Relaxed structures: IrCo5

Films of IrCo5 with (010) faces were cut to different thicknesses. Each has the bulk's composition, and bare surfaces. The in-plane lattice was held at the bulk's, and all atoms relaxed.

The (010) surface of IrCo5 (Cmmm), 5.3 Å film, spin-polarized, relaxed in PBEsol (VASP):
6
Lattice="3.5504 0 0 0 3.5456 0 0 0 16.597" pbc="T T F"
Co 1.775 0 6.526
Co 0 1.773 6.526
Ir 0 0 8.299
Co 1.775 1.773 8.299
Co 1.775 0 10.071
Co 0 1.773 10.071

The (010) surface of IrCo5 (Cmmm), 10.5 Å film, spin-polarized, relaxed in PBEsol (VASP):
12
Lattice="3.5504 0 0 0 3.5456 0 0 0 21.8555" pbc="T T F"
Co 1.775 0 6.557
Co 0 1.773 6.553
Ir 0 0 8.284
Co 1.775 1.773 8.276
Co 1.775 0 10.112
Co 0 1.773 10.105
Co 1.775 1.773 11.744
Co 0 0 11.751
Co 1.775 0 13.58
Ir 0 1.773 13.572
Co 0 0 15.302
Co 1.775 1.773 15.298

The (010) surface of IrCo5 (Cmmm), 15.8 Å film, spin-polarized, relaxed in PBEsol (VASP):
18
Lattice="3.5504 0 0 0 3.5456 0 0 0 27.1139" pbc="T T F"
Co 1.775 0 6.546
Co 0 1.773 6.543
Ir 0 0 8.28
Co 1.775 1.773 8.274
Co 1.775 0 10.105
Co 0 1.773 10.099
Co 0 0 11.755
Co 1.775 1.773 11.753
Co 1.775 0 13.557
Ir 0 1.773 13.557
Co 0 0 15.359
Co 1.775 1.773 15.36
Co 1.775 0 17.009
Co 0 1.773 17.015
Ir 0 0 18.834
Co 1.775 1.773 18.84
Co 1.775 0 20.568
Co 0 1.773 20.571

The (010) surface of IrCo5 (Cmmm), 21.0 Å film, spin-polarized, relaxed in PBEsol (VASP):
24
Lattice="3.5504 0 0 0 3.5456 0 0 0 32.3724" pbc="T T F"
Co 0 1.773 6.549
Co 1.775 0 6.553
Ir 0 0 8.283
Co 1.775 1.773 8.278
Co 1.775 0 10.107
Co 0 1.773 10.101
Co 0 0 11.754
Co 1.775 1.773 11.753
Co 1.775 0 13.559
Ir 0 1.773 13.556
Co 0 0 15.353
Co 1.775 1.773 15.354
Co 1.775 0 17.019
Co 0 1.773 17.02
Ir 0 0 18.816
Co 1.775 1.773 18.813
Co 1.775 0 20.619
Co 0 1.773 20.619
Co 0 0 22.271
Co 1.775 1.773 22.266
Co 1.775 0 24.094
Ir 0 1.773 24.089
Co 0 0 25.823
Co 1.775 1.773 25.819
